Relaxed structures: In2Al8P5Sb5

A uniaxial stress strained In2Al8P5Sb5 along [010]. Positive strain is tensile. Indices refer to the conventional cell of the ordered crystal (Cm). The atoms and the rest of the lattice relaxed, so that the only stress is the imposed one.

In2Al8P5Sb5 (Cm), relaxed in PBE (VASP):
{"group": "Cm", "cell": {"a": 21.892, "b": 4.194, "c": 11.84, "beta": 105.78}, "sites": [["Al", "2a", 0.1026, 0.5, 0.2762], ["Al", "2a", 0.1145, 0.5, 0.8075], ["Al", "2a", 0.192, 0, 0.6007], ["Al", "2a", 0.202, 0, 0.1025], ["Al", "2a", 0.2911, 0.5, 0.9086], ["Al", "2a", 0.3029, 0.5, 0.3917], ["Al", "2a", 0.3899, 0, 0.2157], ["Al", "2a", 0.3929, 0, 0.6728], ["In", "2a", 0.0042, 0, 0.0022], ["In", "2a", 0.0062, 0, 0.5267], ["P", "2a", 0.1077, 0, 0.1716], ["P", "2a", 0.1104, 0, 0.6977], ["P", "2a", 0.2006, 0.5, 0.9879], ["P", "2a", 0.295, 0, 0.2771], ["P", "2a", 0.3931, 0.5, 0.5642], ["Sb", "2a", 0.0008, 0.5, 0.8472], ["Sb", "2a", 0.0035, 0.5, 0.3707], ["Sb", "2a", 0.1985, 0.5, 0.4686], ["Sb", "2a", 0.2971, 0, 0.7753], ["Sb", "2a", 0.395, 0.5, 0.0851]]}

In2Al8P5Sb5 (Cm), +1.5% uniaxial strain along [010], relaxed in r2SCAN (VASP):
{"group": "Cm", "cell": {"a": 21.717, "b": 4.223, "c": 11.669, "beta": 105.66}, "sites": [["Al", "2a", 0.1023, 0.5, 0.2757], ["Al", "2a", 0.1143, 0.5, 0.8071], ["Al", "2a", 0.192, 0, 0.5999], ["Al", "2a", 0.202, 0, 0.1024], ["Al", "2a", 0.2913, 0.5, 0.908], ["Al", "2a", 0.303, 0.5, 0.3914], ["Al", "2a", 0.3901, 0, 0.215], ["Al", "2a", 0.3931, 0, 0.6726], ["In", "2a", 0.004, 0, 0.0014], ["In", "2a", 0.0061, 0, 0.5261], ["P", "2a", 0.1074, 0, 0.1719], ["P", "2a", 0.1102, 0, 0.6979], ["P", "2a", 0.2006, 0.5, 0.9881], ["P", "2a", 0.2952, 0, 0.2775], ["P", "2a", 0.3933, 0.5, 0.5648], ["Sb", "2a", 0.0008, 0.5, 0.8482], ["Sb", "2a", 0.0034, 0.5, 0.3718], ["Sb", "2a", 0.1984, 0.5, 0.4688], ["Sb", "2a", 0.2972, 0, 0.7756], ["Sb", "2a", 0.3951, 0.5, 0.0856]]}

In2Al8P5Sb5 (Cm), +1.5% uniaxial strain along [010], relaxed in PBE (VASP):
{"group": "Cm", "cell": {"a": 21.873, "b": 4.257, "c": 11.754, "beta": 105.67}, "sites": [["Al", "2a", 0.1025, 0.5, 0.2755], ["Al", "2a", 0.1147, 0.5, 0.8073], ["Al", "2a", 0.1919, 0, 0.6], ["Al", "2a", 0.2021, 0, 0.1025], ["Al", "2a", 0.2911, 0.5, 0.9081], ["Al", "2a", 0.303, 0.5, 0.3914], ["Al", "2a", 0.3898, 0, 0.215], ["Al", "2a", 0.3929, 0, 0.6721], ["In", "2a", 0.0042, 0, 0.0012], ["In", "2a", 0.0062, 0, 0.5262], ["P", "2a", 0.1076, 0, 0.1721], ["P", "2a", 0.1104, 0, 0.6984], ["P", "2a", 0.2007, 0.5, 0.9885], ["P", "2a", 0.295, 0, 0.2777], ["P", "2a", 0.3932, 0.5, 0.5647], ["Sb", "2a", 0.0008, 0.5, 0.8474], ["Sb", "2a", 0.0034, 0.5, 0.3713], ["Sb", "2a", 0.1985, 0.5, 0.469], ["Sb", "2a", 0.297, 0, 0.7758], ["Sb", "2a", 0.395, 0.5, 0.0858]]}

In2Al8P5Sb5 (Cm), +3% uniaxial strain along [010], relaxed in r2SCAN (VASP):
{"group": "Cm", "cell": {"a": 21.7, "b": 4.286, "c": 11.581, "beta": 105.54}, "sites": [["Al", "2a", 0.1022, 0.5, 0.2749], ["Al", "2a", 0.1145, 0.5, 0.8069], ["Al", "2a", 0.1919, 0, 0.5992], ["Al", "2a", 0.202, 0, 0.1024], ["Al", "2a", 0.2913, 0.5, 0.9075], ["Al", "2a", 0.3031, 0.5, 0.3912], ["Al", "2a", 0.3901, 0, 0.2143], ["Al", "2a", 0.393, 0, 0.672], ["In", "2a", 0.0041, 0, 0.0004], ["In", "2a", 0.0062, 0, 0.5256], ["P", "2a", 0.1073, 0, 0.1723], ["P", "2a", 0.1102, 0, 0.6988], ["P", "2a", 0.2007, 0.5, 0.9888], ["P", "2a", 0.2952, 0, 0.2781], ["P", "2a", 0.3933, 0.5, 0.5652], ["Sb", "2a", 0.0008, 0.5, 0.8484], ["Sb", "2a", 0.0034, 0.5, 0.3723], ["Sb", "2a", 0.1984, 0.5, 0.4693], ["Sb", "2a", 0.2971, 0, 0.7762], ["Sb", "2a", 0.3952, 0.5, 0.0864]]}

In2Al8P5Sb5 (Cm), +3% uniaxial strain along [010], relaxed in PBE (VASP):
{"group": "Cm", "cell": {"a": 21.855, "b": 4.319, "c": 11.665, "beta": 105.55}, "sites": [["Al", "2a", 0.1024, 0.5, 0.2747], ["Al", "2a", 0.1149, 0.5, 0.807], ["Al", "2a", 0.1917, 0, 0.5993], ["Al", "2a", 0.2021, 0, 0.1026], ["Al", "2a", 0.2911, 0.5, 0.9076], ["Al", "2a", 0.3031, 0.5, 0.3911], ["Al", "2a", 0.3898, 0, 0.2144], ["Al", "2a", 0.3928, 0, 0.6715], ["In", "2a", 0.0042, 0, 0.0001], ["In", "2a", 0.0063, 0, 0.5256], ["P", "2a", 0.1075, 0, 0.1724], ["P", "2a", 0.1104, 0, 0.6992], ["P", "2a", 0.2008, 0.5, 0.9892], ["P", "2a", 0.2951, 0, 0.2783], ["P", "2a", 0.3932, 0.5, 0.5652], ["Sb", "2a", 0.0008, 0.5, 0.8475], ["Sb", "2a", 0.0034, 0.5, 0.3719], ["Sb", "2a", 0.1984, 0.5, 0.4695], ["Sb", "2a", 0.297, 0, 0.7763], ["Sb", "2a", 0.3951, 0.5, 0.0866]]}

In2Al8P5Sb5 (Cm), +4.5% uniaxial strain along [010], relaxed in r2SCAN (VASP):
{"group": "Cm", "cell": {"a": 21.685, "b": 4.348, "c": 11.49, "beta": 105.42}, "sites": [["Al", "2a", 0.1021, 0.5, 0.2742], ["Al", "2a", 0.1146, 0.5, 0.8067], ["Al", "2a", 0.1918, 0, 0.5986], ["Al", "2a", 0.202, 0, 0.1024], ["Al", "2a", 0.2913, 0.5, 0.907], ["Al", "2a", 0.3032, 0.5, 0.3909], ["Al", "2a", 0.39, 0, 0.2137], ["Al", "2a", 0.393, 0, 0.6713], ["In", "2a", 0.0041, 0, 0.9994], ["In", "2a", 0.0063, 0, 0.525], ["P", "2a", 0.1072, 0, 0.1726], ["P", "2a", 0.1102, 0, 0.6995], ["P", "2a", 0.2008, 0.5, 0.9893], ["P", "2a", 0.2953, 0, 0.2786], ["P", "2a", 0.3934, 0.5, 0.5657], ["Sb", "2a", 0.0008, 0.5, 0.8486], ["Sb", "2a", 0.0034, 0.5, 0.373], ["Sb", "2a", 0.1983, 0.5, 0.4697], ["Sb", "2a", 0.297, 0, 0.7767], ["Sb", "2a", 0.3953, 0.5, 0.0872]]}

In2Al8P5Sb5 (Cm), +4.5% uniaxial strain along [010], relaxed in PBE (VASP):
{"group": "Cm", "cell": {"a": 21.838, "b": 4.382, "c": 11.573, "beta": 105.43}, "sites": [["Al", "2a", 0.1023, 0.5, 0.274], ["Al", "2a", 0.115, 0.5, 0.8068], ["Al", "2a", 0.1916, 0, 0.5986], ["Al", "2a", 0.2021, 0, 0.1026], ["Al", "2a", 0.2911, 0.5, 0.9072], ["Al", "2a", 0.3032, 0.5, 0.3908], ["Al", "2a", 0.3897, 0, 0.2138], ["Al", "2a", 0.3927, 0, 0.6707], ["In", "2a", 0.0042, 0, 0.9991], ["In", "2a", 0.0064, 0, 0.5252], ["P", "2a", 0.1074, 0, 0.1728], ["P", "2a", 0.1104, 0, 0.7], ["P", "2a", 0.2008, 0.5, 0.9898], ["P", "2a", 0.2951, 0, 0.2788], ["P", "2a", 0.3933, 0.5, 0.5656], ["Sb", "2a", 0.0008, 0.5, 0.8477], ["Sb", "2a", 0.0034, 0.5, 0.3725], ["Sb", "2a", 0.1984, 0.5, 0.4699], ["Sb", "2a", 0.2969, 0, 0.7768], ["Sb", "2a", 0.3952, 0.5, 0.0873]]}

In2Al8P5Sb5 (Cm), +4.5% uniaxial strain along [010], other dimensions held, relaxed in r2SCAN (VASP):
{"group": "Cm", "cell": {"a": 21.735, "b": 4.348, "c": 11.756, "beta": 105.77}, "sites": [["Al", "2a", 0.1024, 0.5, 0.2756], ["Al", "2a", 0.1142, 0.5, 0.806], ["Al", "2a", 0.1919, 0, 0.5992], ["Al", "2a", 0.202, 0, 0.1023], ["Al", "2a", 0.2914, 0.5, 0.907], ["Al", "2a", 0.3031, 0.5, 0.3916], ["Al", "2a", 0.3899, 0, 0.2129], ["Al", "2a", 0.3932, 0, 0.6726], ["In", "2a", 0.0042, 0, 0.0002], ["In", "2a", 0.0059, 0, 0.5235], ["P", "2a", 0.1075, 0, 0.1729], ["P", "2a", 0.1099, 0, 0.6977], ["P", "2a", 0.2006, 0.5, 0.9878], ["P", "2a", 0.2955, 0, 0.2781], ["P", "2a", 0.3934, 0.5, 0.566], ["Sb", "2a", 0.0009, 0.5, 0.8503], ["Sb", "2a", 0.0032, 0.5, 0.3725], ["Sb", "2a", 0.1985, 0.5, 0.4704], ["Sb", "2a", 0.2971, 0, 0.7768], ["Sb", "2a", 0.3952, 0.5, 0.0867]]}

In2Al8P5Sb5 (Cm), +4.5% uniaxial strain along [010], other dimensions held, relaxed in PBE (VASP):
{"group": "Cm", "cell": {"a": 21.892, "b": 4.382, "c": 11.84, "beta": 105.78}, "sites": [["Al", "2a", 0.1027, 0.5, 0.2755], ["Al", "2a", 0.1146, 0.5, 0.8062], ["Al", "2a", 0.1918, 0, 0.5993], ["Al", "2a", 0.202, 0, 0.1025], ["Al", "2a", 0.2911, 0.5, 0.9071], ["Al", "2a", 0.3032, 0.5, 0.3915], ["Al", "2a", 0.3896, 0, 0.2129], ["Al", "2a", 0.393, 0, 0.6721], ["In", "2a", 0.0043, 0, 0], ["In", "2a", 0.006, 0, 0.5235], ["P", "2a", 0.1076, 0, 0.1731], ["P", "2a", 0.1101, 0, 0.6981], ["P", "2a", 0.2007, 0.5, 0.9882], ["P", "2a", 0.2954, 0, 0.2783], ["P", "2a", 0.3933, 0.5, 0.5659], ["Sb", "2a", 0.001, 0.5, 0.8495], ["Sb", "2a", 0.0032, 0.5, 0.3719], ["Sb", "2a", 0.1985, 0.5, 0.4706], ["Sb", "2a", 0.297, 0, 0.7769], ["Sb", "2a", 0.395, 0.5, 0.0868]]}
